Relaxed structures: YbMgSn

One point defect at a time was put into YbMgSn: Yb-on-Mg antisite; Sn vacancy (next to 3 Mg and 6 Yb); Yb vacancy. The perfect cell has 27 atoms. Its lattice was held, and the atoms relaxed.

YbMgSn (P31m), relaxed in r2SCAN:
{"group": "P31m", "cell": {"a": 7.571, "c": 4.677}, "sites": [["Mg", "3c", 0, 0.2457, 0.5001], ["Sn", "1a", 0, 0, 0.0002], ["Sn", "2b", "1/3", "2/3", 0.5], ["Yb", "3c", 0, 0.5732, 0.9999]]}

YbMgSn (P31m), relaxed in PBEsol:
{"group": "P31m", "cell": {"a": 7.499, "c": 4.636}, "sites": [["Mg", "3c", 0, 0.7545, 0.4999], ["Sn", "1a", 0, 0, 0.9996], ["Sn", "2b", "1/3", "2/3", 0.5001], ["Yb", "3c", 0, 0.4283, 0.0002]]}

A neutral Yb-on-Mg antisite in YbMgSn (P31m), 27-atom cell, relaxed in r2SCAN:
27
Lattice="3.7854 -6.5566 -4.6773 -7.5709 0 -4.6773 3.7854 6.5566 -4.6773" pbc="T T T"
Mg -0.903 -1.658 -11.694
Mg 1.888 -0.047 -11.694
Yb -0.908 1.573 -11.703
Yb -2.15 -3.748 -9.369
Yb 4.321 -0.013 -9.369
Yb -2.174 3.765 -9.362
Yb 1.637 -2.836 -9.334
Sn 0.037 -0.064 -9.31
Yb -3.23 0.014 -9.339
Yb 1.603 2.804 -9.339
Mg 2.851 -4.937 -6.976
Sn -0.018 -4.371 -7.005
Sn 3.795 -2.17 -7.005
Sn -3.767 -2.115 -7.024
Mg -0.92 -1.606 -6.996
Mg 1.851 -0.006 -6.996
Mg -0.931 1.613 -7.044
Sn -3.78 2.198 -7.016
Sn 3.715 2.204 -7.024
Sn -0.014 4.373 -7.016
Yb 1.592 -2.757 -4.688
Yb -3.233 0.019 -4.679
Sn -0.019 0.034 -4.666
Yb 1.6 2.809 -4.679
Mg -0.951 -1.602 -2.359
Mg 1.863 0.023 -2.359
Sn 0.032 -0.055 -0.059

A neutral Yb-on-Mg antisite in YbMgSn (P31m), 27-atom cell, relaxed in PBEsol:
27
Lattice="3.7494 -6.4941 -4.636 -7.4987 0 -4.636 3.7494 6.4941 -4.636" pbc="T T T"
Mg -0.894 -1.633 -11.589
Mg 1.861 -0.042 -11.589
Yb -0.901 1.561 -11.596
Yb -2.124 -3.703 -9.283
Yb 1.63 -2.822 -9.255
Yb -3.204 0.018 -9.262
Yb 4.269 -0.012 -9.283
Yb 1.587 2.784 -9.262
Yb -2.147 3.719 -9.283
Sn 0.039 -0.068 -9.228
Sn -3.731 -2.097 -6.965
Mg -0.921 1.595 -6.981
Sn -3.746 2.175 -6.957
Sn 3.682 2.183 -6.965
Sn -0.011 4.331 -6.957
Mg 2.824 -4.891 -6.917
Sn -0.018 -4.331 -6.942
Sn 3.759 -2.15 -6.942
Mg -0.908 -1.59 -6.932
Mg 1.831 -0.009 -6.932
Yb 1.585 -2.745 -4.64
Yb -3.215 0.019 -4.637
Sn -0.02 0.034 -4.626
Yb 1.591 2.794 -4.637
Mg -0.939 -1.583 -2.34
Mg 1.841 0.022 -2.34
Sn 0.031 -0.053 -0.052

A neutral Sn vacancy (next to 3 Mg and 6 Yb) in YbMgSn (P31m), 27-atom cell, relaxed in r2SCAN (doubtful):
{"group": "R3", "cell": {"a": 13.113, "c": 14.032}, "sites": [["Mg", "9b", 0.1624, 0.4163, 0.4994], ["Mg", "9b", 0.1633, 0.4122, 0.1661], ["Mg", "9b", 0.1682, 0.428, 0.8342], ["Sn", "3a", 0, 0, 0.4965], ["Sn", "3a", 0, 0, 0.8363], ["Sn", "9b", 0.0005, 0.6646, 0.5002], ["Sn", "9b", 0.0009, 0.3321, 0.9996], ["Yb", "9b", 0.0488, 0.8563, 0.0013], ["Yb", "9b", 0.0508, 0.8588, 0.6659], ["Yb", "9b", 0.0508, 0.856, 0.3335]]}

A neutral Sn vacancy (next to 3 Mg and 6 Yb) in YbMgSn (P31m), 27-atom cell, relaxed in PBEsol:
{"group": "R3", "cell": {"a": 12.988, "c": 13.908}, "sites": [["Mg", "9b", 0.1613, 0.416, 0.4984], ["Mg", "9b", 0.1634, 0.4124, 0.1673], ["Mg", "9b", 0.1721, 0.4355, 0.8339], ["Sn", "3a", 0, 0, 0.4979], ["Sn", "3a", 0, 0, 0.8349], ["Sn", "9b", 0.001, 0.3374, 0.6661], ["Sn", "9b", 0.0032, 0.6697, 0.8337], ["Yb", "9b", 0.0474, 0.8554, 0.9994], ["Yb", "9b", 0.0496, 0.855, 0.3354], ["Yb", "9b", 0.0515, 0.8586, 0.6659]]}

A neutral Yb vacancy in YbMgSn (P31m), 27-atom cell, relaxed in r2SCAN:
26
Lattice="3.7854 -6.5566 -4.6773 -7.5709 0 -4.6773 3.7854 6.5566 -4.6773" pbc="T T T"
Mg -0.989 1.712 -11.865
Mg -0.921 -1.595 -11.711
Mg 1.842 0 -11.711
Yb -2.161 -3.715 -9.35
Yb -3.244 -0.028 -9.357
Sn 0.006 -0.011 -9.357
Yb 4.298 0.014 -9.35
Yb 1.646 2.795 -9.357
Yb -2.143 3.712 -9.383
Sn -3.758 6.508 -9.381
Yb 1.655 -2.866 -9.332
Sn -0.03 -4.401 -7.033
Sn -3.742 -2.166 -6.993
Sn 3.827 -2.174 -7.033
Mg -0.925 1.602 -7.015
Sn -3.78 2.188 -7.021
Sn 3.747 2.157 -6.993
Sn -0.005 4.368 -7.021
Mg 2.802 -4.853 -6.867
Mg -0.881 -1.634 -6.944
Mg 1.855 -0.054 -6.944
Yb -3.247 -0.003 -4.677
Yb 1.626 2.81 -4.677
Sn -0.05 0.086 -4.642
Mg -0.913 -1.624 -2.386
Mg 1.862 -0.021 -2.386

A neutral Yb vacancy in YbMgSn (P31m), 27-atom cell, relaxed in PBEsol:
26
Lattice="3.7494 -6.4941 -4.636 -7.4987 0 -4.636 3.7494 6.4941 -4.636" pbc="T T T"
Mg -0.967 1.675 -11.757
Mg -0.911 -1.578 -11.602
Mg 1.822 -0.001 -11.602
Yb -2.129 -3.677 -9.266
Yb -3.217 -0.016 -9.277
Sn 0.005 -0.008 -9.276
Yb 4.249 0.005 -9.266
Yb 1.623 2.777 -9.277
Yb -2.115 3.664 -9.304
Sn -3.714 6.432 -9.295
Yb 1.643 -2.845 -9.246
Sn -0.025 -4.354 -6.958
Sn 3.783 -2.155 -6.958
Mg -0.914 1.584 -6.955
Sn -3.743 2.168 -6.956
Sn -0.006 4.326 -6.956
Sn -3.714 -2.147 -6.947
Mg -0.877 -1.606 -6.891
Mg 1.829 -0.043 -6.891
Sn 3.717 2.143 -6.947
Mg 2.785 -4.823 -6.801
Yb -3.227 -0.005 -4.636
Sn -0.051 0.089 -4.6
Yb 1.618 2.792 -4.636
Mg -0.908 -1.6 -2.363
Mg 1.84 -0.014 -2.363
